Tetragonal Hf2VRh from first principles

This crystal was built from Hf2VCo (P4/mmm; itself made from CoFe by substitution) by replacing Co by Rh, then rearranging the V and Rh atoms into a pattern of space group I41/amd.

GPAW relaxed the cell in PBEsol, with GPAW's PBE PAW data sets, plane waves to 500 eV, Gaussian smearing of 0.1 eV. A copy was also relaxed with the machine-learned potential MACE-MPA-0.

Computing times, on virtual CPUs of a shared server
Method | k-points | One run
PBEsol (GPAW) | 5×5×5 | 7 min on 8 CPUs
LAK (VASP) | 5×5×5 | not given
MACE-MPA-0 | n/a | under 1 s on 1 CPU
One run is the wall time to compute the 16-atom cell from scratch, at fixed geometry with those k-points, plus any analysis of its bands, orbitals and charges, which differs between methods.

The density of states is a broadened average over interpolated bands, and can be 20% or more from the value at the Fermi level itself. The k-mesh alone can make changes of about 3% in the density of states, so its trend here is hardly resolved.

The crystal is tetragonal (I41/amd). Its primitive cell in fractional coordinates:
a, b, c = 6.549, 6.549, 7.854 Å; α, β, γ = 114.64°, 65.36°, 90°
V 0.0116 0.9884 0.4767
V 0.9884 0.5116 0.5233
V 0.2384 0.7616 0.0233
V 0.7616 0.7384 0.9767
Rh 0.5033 0.9967 0.4934
Rh 0.4967 0.5033 0.5066
Rh 0.2467 0.2533 0.0066
Rh 0.7533 0.2467 0.9934
Hf 0.6227 0.3727 0.75
Hf 0.6227 0.8773 0.75
Hf 0.1273 0.3727 0.75
Hf 0.1273 0.8773 0.75
Hf 0.8727 0.1273 0.25
Hf 0.8727 0.6227 0.25
Hf 0.3773 0.1273 0.25
Hf 0.3773 0.6227 0.25

Property | Method and value
Formation energy (eV/atom) | PBEsol gives −0.409, MACE-MPA-0 gives −0.439
Volume per atom (Å³) | PBEsol gives 17.00, MACE-MPA-0 gives 17.61
Bulk modulus (GPa) | MACE-MPA-0 gives 134
Density of states within 0.4 eV of E_F (states/eV per atom) | PBEsol gives 1.03

It has no band gap in PBEsol, and the states at the Fermi level are mainly V d and Hf d.

At 0 K, MACE-MPA-0 finds no imaginary vibration in a supercell of 64 atoms. In PBEsol another ordering, of space group P4/mmm, lies 6 meV/atom lower.